Relaxed structures: GaN

The amount of Co in GaN was varied, by putting it in place of one Ga atom in cells of 32, 16 and 8 atoms. In each cell the atoms and the lattice relaxed.

GaN (Fm-3m), relaxed in PBEsol+U (Quantum ESPRESSO):
{"group": "Fm-3m", "cell": {"a": 4.222}, "sites": [["Ga", "4a", 0, 0, 0], ["N", "4b", 0, 0, 0.5]]}

GaN (Fm-3m), relaxed in r2SCAN-L (VASP):
{"group": "Fm-3m", "cell": {"a": 4.235}, "sites": [["Ga", "4a", 0, 0, 0], ["N", "4b", 0, 0, 0.5]]}

GaN (Fm-3m), relaxed in SCAN (GPAW):
{"group": "Fm-3m", "cell": {"a": 4.227}, "sites": [["Ga", "4a", 0, 0, 0], ["N", "4b", 0, 0, 0.5]]}

GaN (Fm-3m), relaxed in PBE0 (our DFT code):
{"group": "Fm-3m", "cell": {"a": 4.209}, "sites": [["Ga", "4a", 0, 0, 0], ["N", "4b", 0, 0, 0.5]]}

Co substituting for Ga in GaN (Fm-3m), 6.25% Co, relaxed in r2SCAN (our DFT code):
{"group": "Im-3m", "cell": {"a": 8.405}, "sites": [["Co", "2a", 0, 0, 0], ["Ga", "6b", 0, 0, 0.5], ["Ga", "24h", 0, 0.2483, 0.2483], ["N", "8c", 0.25, 0.25, 0.25], ["N", "12d", 0, 0.25, 0.5], ["N", "12e", 0, 0, 0.2449]]}

Co substituting for Ga in GaN (Fm-3m), 6.25% Co, relaxed in PBEsol (our DFT code):
{"group": "Im-3m", "cell": {"a": 8.407}, "sites": [["Co", "2a", 0, 0, 0], ["Ga", "6b", 0, 0, 0.5], ["Ga", "24h", 0, 0.248, 0.248], ["N", "8c", 0.25, 0.25, 0.25], ["N", "12d", 0, 0.25, 0.5], ["N", "12e", 0, 0, 0.2434]]}

Co substituting for Ga in GaN (Fm-3m), 6.25% Co, relaxed in r2SCAN-L (VASP):
{"group": "Im-3m", "cell": {"a": 8.44}, "sites": [["Co", "2a", 0, 0, 0], ["Ga", "6b", 0, 0, 0.5], ["Ga", "24h", 0, 0.2484, 0.2484], ["N", "8c", 0.25, 0.25, 0.25], ["N", "12d", 0, 0.25, 0.5], ["N", "12e", 0, 0, 0.2452]]}

Co substituting for Ga in GaN (Fm-3m), 6.25% Co, relaxed in SCAN (GPAW):
{"group": "Im-3m", "cell": {"a": 8.425}, "sites": [["Co", "2a", 0, 0, 0], ["Ga", "6b", 0, 0, 0.5], ["Ga", "24h", 0, 0.2483, 0.2483], ["N", "8c", 0.25, 0.25, 0.25], ["N", "12d", 0, 0.25, 0.5], ["N", "12e", 0, 0, 0.2441]]}

Co substituting for Ga in GaN (Fm-3m), 6.25% Co, relaxed in PBE0 (our DFT code):
{"group": "Im-3m", "cell": {"a": 8.385}, "sites": [["Co", "2a", 0, 0, 0], ["Ga", "6b", 0, 0, 0.5], ["Ga", "24h", 0, 0.2483, 0.2483], ["N", "8c", 0.25, 0.25, 0.25], ["N", "12d", 0, 0.25, 0.5], ["N", "12e", 0, 0, 0.244]]}

Co substituting for Ga in GaN (Fm-3m), 6.25% Co, relaxed in HSE06 (our DFT code):
{"group": "Im-3m", "cell": {"a": 8.387}, "sites": [["Co", "2a", 0, 0, 0], ["Ga", "6b", 0, 0, 0.5], ["Ga", "24h", 0, 0.2483, 0.2483], ["N", "8c", 0.25, 0.25, 0.25], ["N", "12d", 0, 0.25, 0.5], ["N", "12e", 0, 0, 0.244]]}

Co substituting for Ga in GaN (Fm-3m), 12.5% Co, relaxed in r2SCAN (our DFT code):
{"group": "Fm-3m", "cell": {"a": 8.375}, "sites": [["Co", "4a", 0, 0, 0], ["Ga", "4b", 0, 0, 0.5], ["Ga", "24d", 0, 0.25, 0.25], ["N", "8c", 0.25, 0.25, 0.25], ["N", "24e", 0, 0, 0.2469]]}

Co substituting for Ga in GaN (Fm-3m), 12.5% Co, relaxed in PBEsol (our DFT code):
{"group": "Fm-3m", "cell": {"a": 8.373}, "sites": [["Co", "4a", 0, 0, 0], ["Ga", "4b", 0, 0, 0.5], ["Ga", "24d", 0, 0.25, 0.25], ["N", "8c", 0.25, 0.25, 0.25], ["N", "24e", 0, 0, 0.2457]]}

Co substituting for Ga in GaN (Fm-3m), 12.5% Co, relaxed in r2SCAN-L (VASP):
{"group": "Fm-3m", "cell": {"a": 8.414}, "sites": [["Co", "4a", 0, 0, 0], ["Ga", "4b", 0, 0, 0.5], ["Ga", "24d", 0, 0.25, 0.25], ["N", "8c", 0.25, 0.25, 0.25], ["N", "24e", 0, 0, 0.247]]}

Co substituting for Ga in GaN (Fm-3m), 12.5% Co, relaxed in SCAN (GPAW):
{"group": "Fm-3m", "cell": {"a": 8.398}, "sites": [["Co", "4a", 0, 0, 0], ["Ga", "4b", 0, 0, 0.5], ["Ga", "24d", 0, 0.25, 0.25], ["N", "8c", 0.25, 0.25, 0.25], ["N", "24e", 0, 0, 0.2461]]}

Co substituting for Ga in GaN (Fm-3m), 12.5% Co, relaxed in PBE0 (our DFT code):
{"group": "Fm-3m", "cell": {"a": 8.354}, "sites": [["Co", "4a", 0, 0, 0], ["Ga", "4b", 0, 0, 0.5], ["Ga", "24d", 0, 0.25, 0.25], ["N", "8c", 0.25, 0.25, 0.25], ["N", "24e", 0, 0, 0.2461]]}

Co substituting for Ga in GaN (Fm-3m), 12.5% Co, relaxed in HSE06 (our DFT code):
{"group": "Fm-3m", "cell": {"a": 8.356}, "sites": [["Co", "4a", 0, 0, 0], ["Ga", "4b", 0, 0, 0.5], ["Ga", "24d", 0, 0.25, 0.25], ["N", "8c", 0.25, 0.25, 0.25], ["N", "24e", 0, 0, 0.2461]]}

Co substituting for Ga in GaN (Fm-3m), 25% Co, spin-polarized, relaxed in r2SCAN (our DFT code):
{"group": "Pm-3m", "cell": {"a": 4.171}, "sites": [["Co", "1a", 0, 0, 0], ["Ga", "3c", 0, 0.5, 0.5], ["N", "1b", 0.5, 0.5, 0.5], ["N", "3d", 0, 0, 0.5]]}

Co substituting for Ga in GaN (Fm-3m), 25% Co, spin-polarized, relaxed in PBEsol (our DFT code):
{"group": "Pm-3m", "cell": {"a": 4.163}, "sites": [["Co", "1a", 0, 0, 0], ["Ga", "3c", 0, 0.5, 0.5], ["N", "1b", 0.5, 0.5, 0.5], ["N", "3d", 0, 0, 0.5]]}

Co substituting for Ga in GaN (Fm-3m), 25% Co, spin-polarized, relaxed in PBEsol+U (Quantum ESPRESSO):
{"group": "Pm-3m", "cell": {"a": 4.175}, "sites": [["Co", "1a", 0, 0, 0], ["Ga", "3c", 0, 0.5, 0.5], ["N", "1b", 0.5, 0.5, 0.5], ["N", "3d", 0, 0, 0.5]]}

Co substituting for Ga in GaN (Fm-3m), 25% Co, spin-polarized, relaxed in r2SCAN-L (VASP):
{"group": "Pm-3m", "cell": {"a": 4.188}, "sites": [["Co", "1a", 0, 0, 0], ["Ga", "3c", 0, 0.5, 0.5], ["N", "1b", 0.5, 0.5, 0.5], ["N", "3d", 0, 0, 0.5]]}
